Trigonal Ti2MoS5Se from first principles

Ti2MoS5Se was built from Hf2ZrS5Se (P3m1; itself made from HfS2 by substitution) by replacing Hf by Ti, then replacing Zr by Mo.

Structure relaxed by r2SCAN+rVV10 in our DFT code. Also run on that structure: the hybrid HSE06 (our DFT code). Relaxed separately: rVV10 (our DFT code).

Computing times, on virtual CPUs of a shared AMD EPYC server
Method | k-points | One run
r2SCAN+rVV10 (our DFT code) | 10×10×2 | 59 s on 1 CPU
rVV10 (our DFT code) | 10×10×2 | 40 s on 1 CPU
HSE06 (our DFT code) | 10×10×2 | 2 min on 4 CPUs
One run is the wall time to compute the 9-atom cell from scratch, at fixed geometry with those k-points, plus any analysis of its bands, orbitals and charges, which differs between methods.

A machine-learned potential finds that this structure, once disturbed, distorts and gains at least 38 meV per atom. The formation energy's elemental references include the S8 molecule. HSE06 tends to make a metal's bands too wide and its moments too large, so a GGA is often nearer to measurement. The density of states is a broadened average over interpolated bands, and can be 20% or more from the value at the Fermi level itself.

The crystal is trigonal (P3m1). Its primitive cell in extended XYZ format, in Å:
9
Lattice="3.3704 0 0 -1.6852 2.9189 0 0 0 17.4956" pbc="T T T"
S 1.685 0.973 4.433
S 1.685 0.973 10.22
S 0 1.946 7.379
S 1.685 0.973 15.98
S 0 1.946 13.065
Se 0 1.946 1.492
Mo 0 0 5.906
Ti 0 0 17.357
Ti 0 0 11.644

Formation energy (eV/atom): r2SCAN+rVV10 gives −1.257, rVV10 gives −1.126
Volume per atom (Å³): r2SCAN+rVV10 gives 19.12, rVV10 gives 19.55
Bulk modulus (GPa): rVV10 gives 45
Density of states at E_F (states/eV per atom): r2SCAN+rVV10 gives 0.27, HSE06 gives 0.19, rVV10 gives 0.32
Shear modulus (GPa): rVV10 gives 30

It has no band gap in r2SCAN+rVV10, and the states at the Fermi level are mainly Ti d, Mo d and S p. It has none in HSE06 either. The tight-binding model GFN1-xTB disagrees on the density of states at E_F, giving 0.99 states/eV per atom. Local-orbital LDA in the program CP2K disagrees on the volume per atom, giving 17.37 Å³.

At 0 K, r2SCAN+rVV10 finds no imaginary vibration at the zone centre.